Relaxed structures: Ni8Cu

One point defect at a time was put into Ni8Cu: Cu-on-Ni antisite (next to 2 Cu and 10 Ni); Ni vacancy (next to 1 Cu and 11 Ni); Cu-on-Ni antisite (next to 1 Cu and 11 Ni). The perfect cell has 27 atoms. Its lattice was held, and the atoms relaxed.

A neutral Cu-on-Ni antisite (next to 2 Cu and 10 Ni) in Ni8Cu (I4/mmm), 27-atom cell, spin-polarized, relaxed in r2SCAN:
{"group": "Fmm2", "cell": {"a": 10.457, "b": 10.473, "c": 10.473}, "sites": [["Cu", "4a", 0, 0, 0.0001], ["Cu", "4a", 0, 0, 0.3338], ["Cu", "8d", 0.1665, 0, 0.4999], ["Ni", "4a", 0, 0, 0.6687], ["Ni", "8c", 0, 0.1678, 0.1671], ["Ni", "8c", 0, 0.1678, 0.8324], ["Ni", "8c", 0, 0.1708, 0.5008], ["Ni", "8d", 0.1672, 0, 0.8305], ["Ni", "8d", 0.168, 0, 0.1685], ["Ni", "16e", 0.1668, 0.1675, 0.6671], ["Ni", "16e", 0.1669, 0.1687, 0.0004], ["Ni", "16e", 0.1672, 0.1684, 0.3323]]}

A neutral Cu-on-Ni antisite (next to 2 Cu and 10 Ni) in Ni8Cu (I4/mmm), 27-atom cell, spin-polarized, relaxed in PBEsol:
{"group": "Fmm2", "cell": {"a": 10.419, "b": 10.421, "c": 10.419}, "sites": [["Cu", "4a", 0, 0, 0.6666], ["Cu", "4a", 0, 0, 0.9999], ["Cu", "8c", 0, 0.1666, 0.5001], ["Ni", "4a", 0, 0, 0.3319], ["Ni", "8c", 0, 0.1669, 0.1683], ["Ni", "8c", 0, 0.1674, 0.8323], ["Ni", "8d", 0.1676, 0, 0.1674], ["Ni", "8d", 0.1676, 0, 0.833], ["Ni", "8d", 0.1697, 0, 0.4993], ["Ni", "16e", 0.1673, 0.1668, 0.3329], ["Ni", "16e", 0.1681, 0.1668, 0.9998], ["Ni", "16e", 0.1682, 0.1672, 0.6675]]}

A neutral Ni vacancy (next to 1 Cu and 11 Ni) in Ni8Cu (I4/mmm), 27-atom cell, spin-polarized, relaxed in r2SCAN:
{"group": "Imm2", "cell": {"a": 7.406, "b": 10.457, "c": 7.406}, "sites": [["Cu", "2a", 0, 0, 0.0063], ["Cu", "4d", 0, 0.3344, 0.9994], ["Ni", "2a", 0, 0, 0.6616], ["Ni", "4c", 0.166, 0.5, 0.5024], ["Ni", "4c", 0.1712, 0.5, 0.1677], ["Ni", "4c", 0.1738, 0.5, 0.8304], ["Ni", "4d", 0, 0.3322, 0.3354], ["Ni", "4d", 0, 0.3333, 0.6647], ["Ni", "8e", 0.163, 0.1645, 0.4979], ["Ni", "8e", 0.1674, 0.1669, 0.1698], ["Ni", "8e", 0.1683, 0.1664, 0.8316]]}

A neutral Ni vacancy (next to 1 Cu and 11 Ni) in Ni8Cu (I4/mmm), 27-atom cell, spin-polarized, relaxed in PBEsol:
{"group": "Imm2", "cell": {"a": 7.367, "b": 10.421, "c": 7.367}, "sites": [["Cu", "2a", 0, 0, 0.9935], ["Cu", "4d", 0, 0.334, 0.0007], ["Ni", "2a", 0, 0, 0.3389], ["Ni", "4c", 0.1663, 0.5, 0.4987], ["Ni", "4c", 0.1694, 0.5, 0.8327], ["Ni", "4c", 0.1737, 0.5, 0.1688], ["Ni", "4d", 0, 0.3328, 0.665], ["Ni", "4d", 0, 0.3336, 0.3349], ["Ni", "8e", 0.1631, 0.1648, 0.5018], ["Ni", "8e", 0.1672, 0.1667, 0.8302], ["Ni", "8e", 0.1678, 0.1663, 0.1682]]}

A neutral Cu-on-Ni antisite (next to 1 Cu and 11 Ni) in Ni8Cu (I4/mmm), 27-atom cell, spin-polarized, relaxed in r2SCAN:
{"group": "Imm2", "cell": {"a": 7.406, "b": 10.457, "c": 7.406}, "sites": [["Cu", "2a", 0, 0, 0.0002], ["Cu", "2a", 0, 0, 0.3328], ["Cu", "4d", 0, 0.3336, 0.9998], ["Ni", "2a", 0, 0, 0.6667], ["Ni", "4c", 0.1652, 0.5, 0.5012], ["Ni", "4c", 0.1673, 0.5, 0.8308], ["Ni", "4c", 0.1698, 0.5, 0.1686], ["Ni", "4d", 0, 0.3328, 0.3351], ["Ni", "4d", 0, 0.3332, 0.6649], ["Ni", "8e", 0.1658, 0.167, 0.5008], ["Ni", "8e", 0.1687, 0.1666, 0.8312], ["Ni", "8e", 0.1697, 0.1682, 0.1679]]}

A neutral Cu-on-Ni antisite (next to 1 Cu and 11 Ni) in Ni8Cu (I4/mmm), 27-atom cell, spin-polarized, relaxed in PBEsol:
{"group": "Imm2", "cell": {"a": 7.367, "b": 10.421, "c": 7.367}, "sites": [["Cu", "2a", 0, 0, 0.6668], ["Cu", "2a", 0, 0, 0.9999], ["Cu", "4d", 0, 0.3334, 0.0001], ["Ni", "2a", 0, 0, 0.3334], ["Ni", "4c", 0.1655, 0.5, 0.4996], ["Ni", "4c", 0.167, 0.5, 0.1684], ["Ni", "4c", 0.1685, 0.5, 0.832], ["Ni", "4d", 0, 0.333, 0.6651], ["Ni", "4d", 0, 0.3333, 0.3346], ["Ni", "8e", 0.1659, 0.167, 0.4994], ["Ni", "8e", 0.1681, 0.1666, 0.1683], ["Ni", "8e", 0.169, 0.1677, 0.8324]]}
